Tetragonal Li2La4AgAuO4Se4 from first principles

Li2La4AgAuO4Se4 was modelled from LiLa2CuO2S2 (P-4m2) by replacing Cu by Ag, then replacing S by Se, then replacing 50% of the Ag by Au in an ordered pattern.

How was it computed?
HSE06: hybrid DFT (VASP), gave the structure
r2SCAN: meta-GGA DFT (VASP), relaxed for itself
MACE-MPA-0: machine-learned potential, relaxed for itself

Computing times, on virtual CPUs of a shared Intel Xeon server
Method | k-points | One run
HSE06 (VASP) | 3×3×3 | 13 min on 16 CPUs
r2SCAN (VASP) | 5×5×5 | 4.4 min on 12 CPUs
mBJ (VASP) | 5×5×5 | 52 min on 2 CPUs
B1WC (VASP) | 3×3×3 | 7 min on 16 CPUs
MACE-MPA-0 | n/a | under 1 s on 1 CPU
One run is the wall time to compute the 16-atom cell from scratch, at fixed geometry with those k-points, plus any analysis of its bands, orbitals and charges, which differs between methods. Semilocal runs correct the energies, forces and stresses of HSE06 (VASP) for a coarse k-mesh, and a single run's time leaves them out.

The HSE06 k-mesh is coarse, which can put its gap about 0.05 eV off.

Where are the atoms?
The crystal is tetragonal (I-42m). Its primitive cell in fractional coordinates:
a, b, c = 5.807, 5.807, 10.071 Å; α, β, γ = 106.76°, 106.76°, 90°
Li 0 0 0
Li 0.5 0.5 0
O 0.2506 0.7506 0.5013
O 0.7494 0.2494 0.4987
O 0.25 0.25 0.5
O 0.75 0.75 0.5
Se 0.6582 0.1582 0.8157
Se 0.1575 0.6575 0.8157
Se 0.8425 0.8418 0.1843
Se 0.3418 0.3425 0.1843
Au 0 0.5 0
Ag 0.5 0 0
La 0.4334 0.9334 0.3695
La 0.9361 0.4361 0.3695
La 0.0639 0.0666 0.6305
La 0.5666 0.5639 0.6305

What does the calculation predict?
Property | Method and value
Band gap (eV) | HSE06 gives 2.52, r2SCAN gives 1.96
Formation energy (eV/atom) | HSE06 gives −2.385, r2SCAN gives −2.467, MACE-MPA-0 gives −2.295
Volume per atom (Å³) | HSE06 gives 19.38, r2SCAN gives 19.42, MACE-MPA-0 gives 19.54
Bulk modulus (GPa) | MACE-MPA-0 gives 69
Harmonic-mean electron mass (m_e) | r2SCAN gives 0.321

In HSE06 the gap is direct in this ordered cell; the valence edge is mainly Se p.

What is known of its stability?
At 0 K, MACE-MPA-0 finds no imaginary vibration in a supercell of 64 atoms.